Relaxed structures: Mg2SnGeO6

Biaxial strain was applied to Mg2SnGeO6 in the (100) plane. Positive strain is tensile. Indices refer to the conventional cell of the ordered crystal (Cm). The atoms and the rest of the lattice relaxed, so that the only stress is the imposed one.

Mg2SnGeO6 (Cm), -0.5% biaxial strain in the (100) plane, relaxed in PBEsol (VASP):
{"group": "Cm", "cell": {"a": 12.856, "b": 3.133, "c": 5.965, "beta": 101.54}, "sites": [["Ge", "2a", 0.0952, 0, 0.8055], ["Mg", "2a", 0.1439, 0.5, 0.3037], ["Mg", "2a", 0.4158, 0.5, 0.2075], ["O", "2a", 0.0161, 0.5, 0.7594], ["O", "2a", 0.1615, 0, 0.0853], ["O", "2a", 0.1699, 0, 0.5875], ["O", "2a", 0.3162, 0.5, 0.4283], ["O", "2a", 0.3493, 0.5, 0.8801], ["O", "2a", 0.4938, 0, 0.2808], ["Sn", "2a", 0.3383, 0, 0.6619]]}

Mg2SnGeO6 (Cm), -1% biaxial strain in the (100) plane, relaxed in PBEsol (VASP):
{"group": "Cm", "cell": {"a": 12.914, "b": 3.117, "c": 5.935, "beta": 101.3}, "sites": [["Ge", "2a", 0.0946, 0, 0.8045], ["Mg", "2a", 0.1443, 0.5, 0.3035], ["Mg", "2a", 0.4168, 0.5, 0.2084], ["O", "2a", 0.0153, 0.5, 0.7595], ["O", "2a", 0.1615, 0, 0.0841], ["O", "2a", 0.1701, 0, 0.5866], ["O", "2a", 0.3163, 0.5, 0.4274], ["O", "2a", 0.3485, 0.5, 0.8819], ["O", "2a", 0.4949, 0, 0.2817], ["Sn", "2a", 0.3377, 0, 0.6624]]}

Mg2SnGeO6 (Cm), -1.5% biaxial strain in the (100) plane, relaxed in PBEsol (VASP):
{"group": "Cm", "cell": {"a": 12.971, "b": 3.101, "c": 5.905, "beta": 101.06}, "sites": [["Ge", "2a", 0.094, 0, 0.8035], ["Mg", "2a", 0.1446, 0.5, 0.3033], ["Mg", "2a", 0.4177, 0.5, 0.2092], ["O", "2a", 0.0146, 0.5, 0.7596], ["O", "2a", 0.1616, 0, 0.0829], ["O", "2a", 0.1702, 0, 0.5857], ["O", "2a", 0.3164, 0.5, 0.4266], ["O", "2a", 0.3478, 0.5, 0.8837], ["O", "2a", 0.496, 0, 0.2827], ["Sn", "2a", 0.3371, 0, 0.6628]]}

Mg2SnGeO6 (Cm), -1.5% biaxial strain in the (100) plane, other dimensions held, relaxed in PBEsol (VASP):
{"group": "Cm", "cell": {"a": 12.792, "b": 3.101, "c": 5.905, "beta": 101.61}, "sites": [["Ge", "2a", 0.0952, 0, 0.8045], ["Mg", "2a", 0.145, 0.5, 0.3036], ["Mg", "2a", 0.416, 0.5, 0.2081], ["O", "2a", 0.015, 0.5, 0.7607], ["O", "2a", 0.1636, 0, 0.0848], ["O", "2a", 0.1694, 0, 0.5841], ["O", "2a", 0.3163, 0.5, 0.427], ["O", "2a", 0.3466, 0.5, 0.8826], ["O", "2a", 0.4949, 0, 0.2821], ["Sn", "2a", 0.338, 0, 0.6626]]}
